Relaxed structures: Ge2Sb2SeTe4

In Ge2Sb2SeTe4, every Sb atom was replaced by Sc or Bi. Each began in the structure of Ge2Sb2SeTe4, and the atoms and the lattice relaxed within its symmetry.

Ge2Sb2SeTe4 (Cm), unstable to distortion according to a learned potential, relaxed in PBEsol (GPAW):
{"group": "Cm", "cell": {"a": 13.248, "b": 5.935, "c": 9.318, "beta": 134.69}, "sites": [["Ge", "2a", 0.1016, 0, 0.8249], ["Ge", "2a", 0.4893, 0, 0.9686], ["Sb", "2a", 0.2037, 0.5, 0.5935], ["Sb", "2a", 0.3263, 0, 0.4216], ["Se", "2a", 0.0897, 0.5, 0.7992], ["Te", "2a", 0.1948, 0, 0.6033], ["Te", "2a", 0.3017, 0.5, 0.3961], ["Te", "2a", 0.3935, 0, 0.1847], ["Te", "2a", 0.4994, 0.5, 0.008]]}

Ge2Bi2SeTe4 (Cm), unstable to distortion according to a learned potential, relaxed in PBEsol (GPAW):
{"group": "Cm", "cell": {"a": 13.448, "b": 6.042, "c": 9.418, "beta": 134.41}, "sites": [["Bi", "2a", 0.1816, 0.5, 0.5785], ["Bi", "2a", 0.3207, 0, 0.4201], ["Ge", "2a", 0.09, 0, 0.8132], ["Ge", "2a", 0.4953, 0, 0.9833], ["Se", "2a", 0.0957, 0.5, 0.8029], ["Te", "2a", 0.0037, 0, 0.0054], ["Te", "2a", 0.2119, 0, 0.6223], ["Te", "2a", 0.3083, 0.5, 0.4033], ["Te", "2a", 0.3929, 0, 0.1711]]}
